Relaxed structures: HfZr3O8

A uniaxial stress strained HfZr3O8 along [001]. Positive strain is tensile. Indices refer to the conventional cell of the ordered crystal (Pmm2). On the tetragonal axes of the simpler crystal in which Zr and Hf aren't told apart, [001] is of the type <001>. The atoms and the rest of the lattice relaxed, so that the only stress is the imposed one.

HfZr3O8 (Pmm2), -1.2% uniaxial strain along [001], relaxed in PBEsol (VASP):
{"group": "Pmm2", "cell": {"a": 3.583, "b": 7.165, "c": 5.102}, "sites": [["Hf", "1c", 0.5, 0, 0.4989], ["O", "1a", 0, 0, 0.2966], ["O", "1a", 0, 0, 0.7918], ["O", "1b", 0, 0.5, 0.2934], ["O", "1b", 0, 0.5, 0.794], ["O", "2h", 0.5, 0.2473, 0.2071], ["O", "2h", 0.5, 0.2484, 0.705], ["Zr", "1d", 0.5, 0.5, 0.501], ["Zr", "2g", 0, 0.249, 0]]}

HfZr3O8 (Pmm2), +1.2% uniaxial strain along [001], relaxed in PBEsol (VASP):
{"group": "Pmm2", "cell": {"a": 3.574, "b": 7.146, "c": 5.226}, "sites": [["Hf", "1c", 0.5, 0, 0.4988], ["O", "1a", 0, 0, 0.304], ["O", "1a", 0, 0, 0.7991], ["O", "1b", 0, 0.5, 0.3004], ["O", "1b", 0, 0.5, 0.801], ["O", "2h", 0.5, 0.2472, 0.2], ["O", "2h", 0.5, 0.2484, 0.6978], ["Zr", "1d", 0.5, 0.5, 0.501], ["Zr", "2g", 0, 0.2491, 0]]}

HfZr3O8 (Pmm2), +2.4% uniaxial strain along [001], relaxed in PBEsol (VASP):
{"group": "Pmm2", "cell": {"a": 3.57, "b": 7.137, "c": 5.288}, "sites": [["Hf", "1c", 0.5, 0, 0.4988], ["O", "1a", 0, 0, 0.3074], ["O", "1a", 0, 0, 0.8025], ["O", "1b", 0, 0.5, 0.3036], ["O", "1b", 0, 0.5, 0.8041], ["O", "2h", 0.5, 0.2472, 0.1967], ["O", "2h", 0.5, 0.2484, 0.6945], ["Zr", "1d", 0.5, 0.5, 0.5011], ["Zr", "2g", 0, 0.2491, 0]]}

HfZr3O8 (Pmm2), +2.4% uniaxial strain along [001], other dimensions held, relaxed in PBEsol (VASP):
{"group": "Pmm2", "cell": {"a": 3.579, "b": 7.155, "c": 5.288}, "sites": [["Hf", "1c", 0.5, 0, 0.4987], ["O", "1a", 0, 0, 0.308], ["O", "1a", 0, 0, 0.8032], ["O", "1b", 0, 0.5, 0.3044], ["O", "1b", 0, 0.5, 0.8049], ["O", "2h", 0.5, 0.2472, 0.1961], ["O", "2h", 0.5, 0.2483, 0.6938], ["Zr", "1d", 0.5, 0.5, 0.5011], ["Zr", "2g", 0, 0.2491, 0]]}
